Relaxed structures: In2Ge2O7

Shear strain was applied to In2Ge2O7 between [001] and [010]. The strain is the decrease of the right angle between them, in hundredths of a radian. Only the atoms relaxed in the strained cells.

In2Ge2O7 (C2/m), relaxed in HSE06 (VASP):
{"group": "C2/m", "cell": {"a": 6.684, "b": 8.845, "c": 4.951, "beta": 102.61}, "sites": [["Ge", "4i", 0.233, 0, 0.4057], ["In", "4g", 0, 0.3081, 0], ["O", "2c", 0, 0, 0.5], ["O", "4i", 0.0915, 0.5, 0.2749], ["O", "8j", 0.2384, 0.1642, 0.2094]]}

In2Ge2O7 (C2/m), relaxed in r2SCAN-L (VASP):
{"group": "C2/m", "cell": {"a": 6.724, "b": 8.867, "c": 4.956, "beta": 102.45}, "sites": [["Ge", "4i", 0.2342, 0, 0.4065], ["In", "4g", 0, 0.307, 0], ["O", "2c", 0, 0, 0.5], ["O", "4i", 0.0901, 0.5, 0.2726], ["O", "8j", 0.2405, 0.1661, 0.2119]]}

In2Ge2O7 (C2/m), relaxed in r2SCAN+D3(BJ) (VASP):
{"group": "C2/m", "cell": {"a": 6.683, "b": 8.845, "c": 4.969, "beta": 102.18}, "sites": [["Ge", "4i", 0.2371, 0, 0.4068], ["In", "4g", 0, 0.3067, 0], ["O", "2c", 0, 0, 0.5], ["O", "4i", 0.0871, 0.5, 0.2721], ["O", "8j", 0.2408, 0.1673, 0.212]]}

In2Ge2O7 (C2/m), +1.5% shear strain between [001] and [010], relaxed in HSE06 (VASP):
{"group": "P-1", "cell": {"a": 4.951, "b": 5.536, "c": 5.553, "alpha": 105.88, "beta": 98.25, "gamma": 96.89}, "sites": [["Ge", "2i", 0.4056, 0.2312, 0.2347], ["In", "2i", 0.0031, 0.3084, 0.6921], ["O", "1d", 0.5, 0, 0], ["O", "2i", 0.2084, 0.4021, 0.0754], ["O", "2i", 0.2104, 0.0731, 0.403], ["O", "2i", 0.2749, 0.5916, 0.5912]]}

In2Ge2O7 (C2/m), +1.5% shear strain between [001] and [010], relaxed in PBEsol (VASP):
{"group": "P-1", "cell": {"a": 4.961, "b": 5.537, "c": 5.553, "alpha": 106.21, "beta": 97.89, "gamma": 96.53}, "sites": [["Ge", "2i", 0.4061, 0.2348, 0.2383], ["In", "2i", 0.0032, 0.3073, 0.6933], ["O", "1d", 0.5, 0, 0], ["O", "2i", 0.2114, 0.407, 0.0752], ["O", "2i", 0.2127, 0.0726, 0.4071], ["O", "2i", 0.2735, 0.5874, 0.5871]]}

In2Ge2O7 (C2/m), +1.5% shear strain between [001] and [010], relaxed in r2SCAN (VASP):
{"group": "P-1", "cell": {"a": 4.955, "b": 5.541, "c": 5.557, "alpha": 105.64, "beta": 98.16, "gamma": 96.8}, "sites": [["Ge", "2i", 0.4071, 0.2324, 0.2358], ["In", "2i", 0.0033, 0.3074, 0.6932], ["O", "1d", 0.5, 0, 0], ["O", "2i", 0.2109, 0.4051, 0.0756], ["O", "2i", 0.2123, 0.0731, 0.4054], ["O", "2i", 0.2731, 0.591, 0.5906]]}

In2Ge2O7 (C2/m), +1.5% shear strain between [001] and [010], relaxed in r2SCAN-L (VASP):
{"group": "P-1", "cell": {"a": 4.956, "b": 5.556, "c": 5.573, "alpha": 105.65, "beta": 98.17, "gamma": 96.81}, "sites": [["Ge", "2i", 0.4065, 0.2325, 0.2358], ["In", "2i", 0.0043, 0.3073, 0.6934], ["O", "1d", 0.5, 0, 0], ["O", "2i", 0.2115, 0.4068, 0.0758], ["O", "2i", 0.2124, 0.073, 0.4063], ["O", "2i", 0.2726, 0.5905, 0.5898]]}

In2Ge2O7 (C2/m), +1.5% shear strain between [001] and [010], relaxed in r2SCAN+D3(BJ) (VASP):
{"group": "P-1", "cell": {"a": 4.969, "b": 5.535, "c": 5.551, "alpha": 105.86, "beta": 97.99, "gamma": 96.63}, "sites": [["Ge", "2i", 0.4069, 0.2353, 0.2389], ["In", "2i", 0.0036, 0.307, 0.6937], ["O", "1d", 0.5, 0, 0], ["O", "2i", 0.2114, 0.408, 0.0749], ["O", "2i", 0.2126, 0.0721, 0.4081], ["O", "2i", 0.2721, 0.5874, 0.587]]}

In2Ge2O7 (C2/m), +3% shear strain between [001] and [010], relaxed in HSE06 (VASP):
{"group": "P-1", "cell": {"a": 4.951, "b": 5.528, "c": 5.562, "alpha": 105.88, "beta": 98.93, "gamma": 96.21}, "sites": [["Ge", "2i", 0.4057, 0.2295, 0.2365], ["In", "2i", 0.0062, 0.3087, 0.6925], ["O", "1d", 0.5, 0, 0], ["O", "2i", 0.2076, 0.4018, 0.0765], ["O", "2i", 0.2113, 0.072, 0.4034], ["O", "2i", 0.2749, 0.5918, 0.5909]]}

In2Ge2O7 (C2/m), +3% shear strain between [001] and [010], relaxed in PBEsol (VASP):
{"group": "P-1", "cell": {"a": 4.961, "b": 5.529, "c": 5.562, "alpha": 106.21, "beta": 98.57, "gamma": 95.85}, "sites": [["Ge", "2i", 0.4063, 0.233, 0.24], ["In", "2i", 0.0064, 0.3076, 0.6936], ["O", "1d", 0.5, 0, 0], ["O", "2i", 0.2105, 0.4066, 0.0766], ["O", "2i", 0.2135, 0.0713, 0.4074], ["O", "2i", 0.2735, 0.5876, 0.587]]}

In2Ge2O7 (C2/m), +3% shear strain between [001] and [010], relaxed in r2SCAN (VASP):
{"group": "P-1", "cell": {"a": 4.955, "b": 5.533, "c": 5.566, "alpha": 105.65, "beta": 98.84, "gamma": 96.12}, "sites": [["Ge", "2i", 0.4073, 0.2307, 0.2377], ["In", "2i", 0.0065, 0.3077, 0.6937], ["O", "1d", 0.5, 0, 0], ["O", "2i", 0.2103, 0.4051, 0.0769], ["O", "2i", 0.2131, 0.0718, 0.4057], ["O", "2i", 0.273, 0.5911, 0.5903]]}

In2Ge2O7 (C2/m), +3% shear strain between [001] and [010], relaxed in r2SCAN-L (VASP):
{"group": "P-1", "cell": {"a": 4.957, "b": 5.548, "c": 5.581, "alpha": 105.65, "beta": 98.85, "gamma": 96.13}, "sites": [["Ge", "2i", 0.4067, 0.231, 0.2375], ["In", "2i", 0.007, 0.3075, 0.6937], ["O", "1d", 0.5, 0, 0], ["O", "2i", 0.2111, 0.4069, 0.077], ["O", "2i", 0.213, 0.0719, 0.4064], ["O", "2i", 0.2726, 0.5906, 0.5897]]}

In2Ge2O7 (C2/m), +3% shear strain between [001] and [010], relaxed in r2SCAN+D3(BJ) (VASP):
{"group": "P-1", "cell": {"a": 4.97, "b": 5.527, "c": 5.56, "alpha": 105.86, "beta": 98.67, "gamma": 95.95}, "sites": [["Ge", "2i", 0.407, 0.2335, 0.2407], ["In", "2i", 0.0067, 0.3073, 0.6941], ["O", "1d", 0.5, 0, 0], ["O", "2i", 0.2109, 0.4079, 0.0763], ["O", "2i", 0.2132, 0.0708, 0.4082], ["O", "2i", 0.272, 0.5875, 0.5869]]}

In2Ge2O7 (C2/m), +4.5% shear strain between [001] and [010], relaxed in HSE06 (VASP):
{"group": "P-1", "cell": {"a": 4.952, "b": 5.52, "c": 5.57, "alpha": 105.89, "beta": 99.61, "gamma": 95.52}, "sites": [["Ge", "2i", 0.4059, 0.2277, 0.2382], ["In", "2i", 0.0093, 0.3089, 0.6929], ["O", "1d", 0.5, 0, 0], ["O", "2i", 0.2066, 0.4013, 0.0777], ["O", "2i", 0.2122, 0.0709, 0.4038], ["O", "2i", 0.2748, 0.5922, 0.5908]]}

In2Ge2O7 (C2/m), +4.5% shear strain between [001] and [010], relaxed in PBEsol (VASP):
{"group": "P-1", "cell": {"a": 4.962, "b": 5.521, "c": 5.571, "alpha": 106.22, "beta": 99.25, "gamma": 95.16}, "sites": [["Ge", "2i", 0.4065, 0.2313, 0.2418], ["In", "2i", 0.0097, 0.3078, 0.694], ["O", "1d", 0.5, 0, 0], ["O", "2i", 0.21, 0.4066, 0.0779], ["O", "2i", 0.2143, 0.07, 0.4076], ["O", "2i", 0.2734, 0.5878, 0.5869]]}

In2Ge2O7 (C2/m), +4.5% shear strain between [001] and [010], relaxed in r2SCAN (VASP):
{"group": "P-1", "cell": {"a": 4.956, "b": 5.525, "c": 5.575, "alpha": 105.66, "beta": 99.51, "gamma": 95.44}, "sites": [["Ge", "2i", 0.4076, 0.229, 0.2396], ["In", "2i", 0.0097, 0.3079, 0.6941], ["O", "1d", 0.5, 0, 0], ["O", "2i", 0.2096, 0.4048, 0.0783], ["O", "2i", 0.2139, 0.0706, 0.406], ["O", "2i", 0.2729, 0.5914, 0.5902]]}

In2Ge2O7 (C2/m), +4.5% shear strain between [001] and [010], relaxed in r2SCAN-L (VASP):
{"group": "P-1", "cell": {"a": 4.957, "b": 5.54, "c": 5.59, "alpha": 105.66, "beta": 99.52, "gamma": 95.45}, "sites": [["Ge", "2i", 0.4072, 0.2296, 0.2392], ["In", "2i", 0.0096, 0.3075, 0.6941], ["O", "1d", 0.5, 0, 0], ["O", "2i", 0.2108, 0.4071, 0.0782], ["O", "2i", 0.2136, 0.0709, 0.4063], ["O", "2i", 0.2724, 0.5906, 0.5897]]}

In2Ge2O7 (C2/m), +4.5% shear strain between [001] and [010], relaxed in r2SCAN+D3(BJ) (VASP):
{"group": "P-1", "cell": {"a": 4.971, "b": 5.519, "c": 5.568, "alpha": 105.87, "beta": 99.34, "gamma": 95.26}, "sites": [["Ge", "2i", 0.4072, 0.2317, 0.2425], ["In", "2i", 0.0097, 0.3076, 0.6946], ["O", "1d", 0.5, 0, 0], ["O", "2i", 0.2104, 0.4079, 0.0776], ["O", "2i", 0.2138, 0.0696, 0.4083], ["O", "2i", 0.272, 0.5877, 0.5869]]}
